Relaxed structures: Sc6WSb2

Films of Sc6WSb2 with (10-10) faces were cut to different thicknesses. Each has the bulk's composition, and bare surfaces. Indices refer to the conventional cell of the ordered crystal (P-62m). The in-plane lattice was held at the bulk's, and all atoms relaxed.

Sc6WSb2 (P-62m), relaxed in PBEsol:
{"group": "P-62m", "cell": {"a": 7.537, "c": 4.053}, "sites": [["Sb", "2d", "1/3", "2/3", 0.5], ["Sc", "3f", 0, 0.3957, 0], ["Sc", "3g", 0, 0.7616, 0.5], ["W", "1a", 0, 0, 0]]}

The (10-10) surface of Sc6WSb2 (P-62m), 6.5 Å film, relaxed in r2SCAN:
9
Lattice="7.6008 0 0 0 4.1265 0 0 0 18.1571" pbc="T T F"
Sc 2.12 0 6.756
Sb 0.029 2.063 6.884
Sc 4.785 2.063 7.482
W 3.812 0 9.079
Sc 6.889 0 9.079
Sc 2.034 2.063 9.079
Sc 4.785 2.063 10.675
Sb 0.029 2.063 11.273
Sc 2.12 0 11.402

The (10-10) surface of Sc6WSb2 (P-62m), 6.5 Å film, relaxed in PBEsol:
9
Lattice="7.5374 0 0 0 4.0533 0 0 0 18.1571" pbc="T T F"
Sc 2.116 0 6.764
Sb 0.022 2.027 6.908
Sc 4.741 2.027 7.488
W 3.789 0 9.079
Sc 6.821 0 9.079
Sc 2.013 2.027 9.079
Sc 4.741 2.027 10.669
Sb 0.022 2.027 11.249
Sc 2.116 0 11.393

The (10-10) surface of Sc6WSb2 (P-62m), 13.1 Å film, relaxed in r2SCAN:
18
Lattice="7.6008 0 0 0 4.1265 0 0 0 24.6843" pbc="T T F"
Sc 2.065 0 6.741
Sb 0.001 2.063 6.887
Sc 4.738 2.063 7.417
W 3.816 0 9.037
Sc 6.844 0 9.039
Sc 2.023 2.063 9.068
Sc 4.747 2.063 10.58
Sb 0.031 2.063 11.262
Sc 2.338 0 11.651
Sc 6.138 0 13.034
Sb 3.831 2.063 13.422
Sc 0.947 2.063 14.105
W 0.015 0 15.647
Sc 3.043 0 15.646
Sc 5.824 2.063 15.616
Sc 0.938 2.063 17.268
Sb 3.801 2.063 17.797
Sc 5.866 0 17.943

The (10-10) surface of Sc6WSb2 (P-62m), 13.1 Å film, relaxed in PBEsol:
18
Lattice="7.5374 0 0 0 4.0533 0 0 0 24.6843" pbc="T T F"
Sc 2.067 0 6.777
Sb 7.535 2.027 6.937
Sc 4.696 2.027 7.456
W 3.787 0 9.07
Sc 6.787 0 9.068
Sc 2.002 2.027 9.095
Sc 4.709 2.027 10.605
Sb 0.028 2.027 11.268
Sc 2.308 0 11.663
Sc 6.077 0 13.021
Sb 3.796 2.027 13.416
Sc 0.94 2.027 14.079
W 0.019 0 15.614
Sc 3.019 0 15.616
Sc 5.77 2.027 15.59
Sc 0.927 2.027 17.228
Sb 3.766 2.027 17.747
Sc 5.836 0 17.907

The (10-10) surface of Sc6WSb2 (P-62m), 19.6 Å film, relaxed in r2SCAN:
27
Lattice="7.6008 0 0 0 4.1265 0 0 0 31.2116" pbc="T T F"
Sc 2.048 0 6.714
Sb 7.592 2.063 6.857
Sc 4.727 2.063 7.388
W 3.803 0 9.007
Sc 6.828 0 9.01
Sc 2.01 2.063 9.046
Sc 4.733 2.063 10.552
Sb 0.012 2.063 11.225
Sc 2.33 0 11.626
Sc 6.12 0 13.012
Sb 3.83 2.063 13.405
Sc 0.93 2.063 14.041
W 0.028 0 15.606
Sc 3.03 0 15.606
Sc 5.824 2.063 15.606
Sc 0.93 2.063 17.17
Sb 3.83 2.063 17.807
Sc 6.12 0 18.199
Sc 2.33 0 19.585
Sb 0.012 2.063 19.987
Sc 4.733 2.063 20.66
W 3.803 0 22.205
Sc 6.828 0 22.201
Sc 2.01 2.063 22.165
Sc 4.727 2.063 23.823
Sb 7.592 2.063 24.355
Sc 2.048 0 24.498

The (10-10) surface of Sc6WSb2 (P-62m), 19.6 Å film, relaxed in PBEsol:
27
Lattice="7.5374 0 0 0 4.0533 0 0 0 31.2116" pbc="T T F"
Sc 2.051 0 6.78
Sb 7.527 2.027 6.938
Sc 4.687 2.027 7.457
W 3.778 0 9.067
Sc 6.775 0 9.07
Sc 1.992 2.027 9.104
Sc 4.697 2.027 10.606
Sb 0.012 2.027 11.26
Sc 2.301 0 11.665
Sc 6.062 0 13.03
Sb 3.793 2.027 13.426
Sc 0.921 2.027 14.049
W 0.022 0 15.606
Sc 3.008 0 15.606
Sc 5.766 2.027 15.606
Sc 0.921 2.027 17.162
Sb 3.793 2.027 17.786
Sc 6.062 0 18.182
Sc 2.301 0 19.546
Sb 0.012 2.027 19.951
Sc 4.697 2.027 20.605
W 3.778 0 22.145
Sc 6.775 0 22.142
Sc 1.992 2.027 22.108
Sc 4.687 2.027 23.755
Sb 7.527 2.027 24.274
Sc 2.051 0 24.432
